Relaxed structures: PtCo3Ge2Si2

A uniaxial stress strained PtCo3Ge2Si2 along [001]. Positive strain is tensile. Indices refer to the conventional cell of the ordered crystal (Pm). The atoms and the rest of the lattice relaxed, so that the only stress is the imposed one.

PtCo3Ge2Si2 (Pm), relaxed in PBEsol (VASP):
{"group": "Pm", "cell": {"a": 5.282, "b": 3.267, "c": 5.984, "beta": 90.11}, "sites": [["Co", "1a", 0.0037, 0, 0.1994], ["Co", "1a", 0.5076, 0, 0.3022], ["Co", "1b", 0.4949, 0.5, 0.7005], ["Ge", "1b", 0.3194, 0.5, 0.0878], ["Ge", "1b", 0.8051, 0.5, 0.414], ["Pt", "1b", 0.9938, 0.5, 0.8016], ["Si", "1a", 0.2035, 0, 0.5586], ["Si", "1a", 0.672, 0, 0.9359]]}

PtCo3Ge2Si2 (Pm), -2% uniaxial strain along [001], relaxed in r2SCAN (VASP):
{"group": "Pm", "cell": {"a": 5.303, "b": 3.311, "c": 5.904, "beta": 90.02}, "sites": [["Co", "1a", 0.0033, 0, 0.2003], ["Co", "1a", 0.5068, 0, 0.3028], ["Co", "1b", 0.4955, 0.5, 0.7005], ["Ge", "1b", 0.323, 0.5, 0.0881], ["Ge", "1b", 0.8054, 0.5, 0.4117], ["Pt", "1b", 0.9945, 0.5, 0.8019], ["Si", "1a", 0.2008, 0, 0.5598], ["Si", "1a", 0.6708, 0, 0.9349]]}

PtCo3Ge2Si2 (Pm), -2% uniaxial strain along [001], relaxed in PBEsol (VASP):
{"group": "Pm", "cell": {"a": 5.291, "b": 3.31, "c": 5.865, "beta": 90.04}, "sites": [["Co", "1a", 0.005, 0, 0.1978], ["Co", "1a", 0.509, 0, 0.3041], ["Co", "1b", 0.4938, 0.5, 0.6995], ["Ge", "1b", 0.3214, 0.5, 0.091], ["Ge", "1b", 0.8052, 0.5, 0.41], ["Pt", "1b", 0.9927, 0.5, 0.8031], ["Si", "1a", 0.2023, 0, 0.5614], ["Si", "1a", 0.6706, 0, 0.9331]]}

PtCo3Ge2Si2 (Pm), -1% uniaxial strain along [001], relaxed in r2SCAN (VASP):
{"group": "Pm", "cell": {"a": 5.297, "b": 3.291, "c": 5.964, "beta": 90.05}, "sites": [["Co", "1a", 0.0027, 0, 0.2011], ["Co", "1a", 0.5061, 0, 0.3018], ["Co", "1b", 0.496, 0.5, 0.7011], ["Ge", "1b", 0.3221, 0.5, 0.0866], ["Ge", "1b", 0.8055, 0.5, 0.4136], ["Pt", "1b", 0.995, 0.5, 0.8012], ["Si", "1a", 0.2013, 0, 0.5586], ["Si", "1a", 0.6714, 0, 0.9361]]}

PtCo3Ge2Si2 (Pm), -1% uniaxial strain along [001], relaxed in PBEsol (VASP):
{"group": "Pm", "cell": {"a": 5.288, "b": 3.287, "c": 5.925, "beta": 90.08}, "sites": [["Co", "1a", 0.0044, 0, 0.1986], ["Co", "1a", 0.5083, 0, 0.3032], ["Co", "1b", 0.4943, 0.5, 0.7], ["Ge", "1b", 0.3204, 0.5, 0.0892], ["Ge", "1b", 0.8052, 0.5, 0.4121], ["Pt", "1b", 0.9933, 0.5, 0.8024], ["Si", "1a", 0.2028, 0, 0.5599], ["Si", "1a", 0.6713, 0, 0.9346]]}

PtCo3Ge2Si2 (Pm), +1% uniaxial strain along [001], relaxed in r2SCAN (VASP):
{"group": "Pm", "cell": {"a": 5.281, "b": 3.258, "c": 6.085, "beta": 90.12}, "sites": [["Co", "1a", 0.0016, 0, 0.2031], ["Co", "1a", 0.5048, 0, 0.2996], ["Co", "1b", 0.4969, 0.5, 0.7024], ["Ge", "1b", 0.3201, 0.5, 0.0841], ["Ge", "1b", 0.8051, 0.5, 0.4168], ["Pt", "1b", 0.996, 0.5, 0.7994], ["Si", "1a", 0.2028, 0, 0.5566], ["Si", "1a", 0.6726, 0, 0.938]]}

PtCo3Ge2Si2 (Pm), +1% uniaxial strain along [001], relaxed in PBEsol (VASP):
{"group": "Pm", "cell": {"a": 5.276, "b": 3.248, "c": 6.045, "beta": 90.15}, "sites": [["Co", "1a", 0.003, 0, 0.2003], ["Co", "1a", 0.5069, 0, 0.3011], ["Co", "1b", 0.4955, 0.5, 0.7012], ["Ge", "1b", 0.3183, 0.5, 0.0864], ["Ge", "1b", 0.8049, 0.5, 0.4158], ["Pt", "1b", 0.9944, 0.5, 0.8007], ["Si", "1a", 0.2043, 0, 0.5575], ["Si", "1a", 0.6726, 0, 0.9371]]}

PtCo3Ge2Si2 (Pm), +2% uniaxial strain along [001], relaxed in r2SCAN (VASP):
{"group": "Pm", "cell": {"a": 5.272, "b": 3.243, "c": 6.145, "beta": 90.15}, "sites": [["Co", "1a", 0.001, 0, 0.2041], ["Co", "1a", 0.5042, 0, 0.2984], ["Co", "1b", 0.4975, 0.5, 0.7032], ["Ge", "1b", 0.319, 0.5, 0.083], ["Ge", "1b", 0.8047, 0.5, 0.4182], ["Pt", "1b", 0.9965, 0.5, 0.7983], ["Si", "1a", 0.2038, 0, 0.5559], ["Si", "1a", 0.6732, 0, 0.9388]]}

PtCo3Ge2Si2 (Pm), +2% uniaxial strain along [001], relaxed in PBEsol (VASP):
{"group": "Pm", "cell": {"a": 5.267, "b": 3.232, "c": 6.104, "beta": 90.18}, "sites": [["Co", "1a", 0.0023, 0, 0.2013], ["Co", "1a", 0.5062, 0, 0.2999], ["Co", "1b", 0.4962, 0.5, 0.7019], ["Ge", "1b", 0.3172, 0.5, 0.0852], ["Ge", "1b", 0.8045, 0.5, 0.4173], ["Pt", "1b", 0.9951, 0.5, 0.7997], ["Si", "1a", 0.2053, 0, 0.5566], ["Si", "1a", 0.6733, 0, 0.9381]]}

PtCo3Ge2Si2 (Pm), +2% uniaxial strain along [001], other dimensions held, relaxed in r2SCAN (VASP):
{"group": "Pm", "cell": {"a": 5.29, "b": 3.273, "c": 6.145, "beta": 90.09}, "sites": [["Co", "1a", 0.0008, 0, 0.2046], ["Co", "1a", 0.5039, 0, 0.2981], ["Co", "1b", 0.4978, 0.5, 0.7037], ["Ge", "1b", 0.3191, 0.5, 0.0835], ["Ge", "1b", 0.8041, 0.5, 0.4172], ["Pt", "1b", 0.9969, 0.5, 0.798], ["Si", "1a", 0.2036, 0, 0.5568], ["Si", "1a", 0.6738, 0, 0.9382]]}

PtCo3Ge2Si2 (Pm), +2% uniaxial strain along [001], other dimensions held, relaxed in PBEsol (VASP):
{"group": "Pm", "cell": {"a": 5.283, "b": 3.266, "c": 6.104, "beta": 90.11}, "sites": [["Co", "1a", 0.0023, 0, 0.2018], ["Co", "1a", 0.506, 0, 0.2994], ["Co", "1b", 0.4963, 0.5, 0.7023], ["Ge", "1b", 0.3172, 0.5, 0.0859], ["Ge", "1b", 0.8039, 0.5, 0.4162], ["Pt", "1b", 0.9952, 0.5, 0.7994], ["Si", "1a", 0.2053, 0, 0.5577], ["Si", "1a", 0.6738, 0, 0.9372]]}
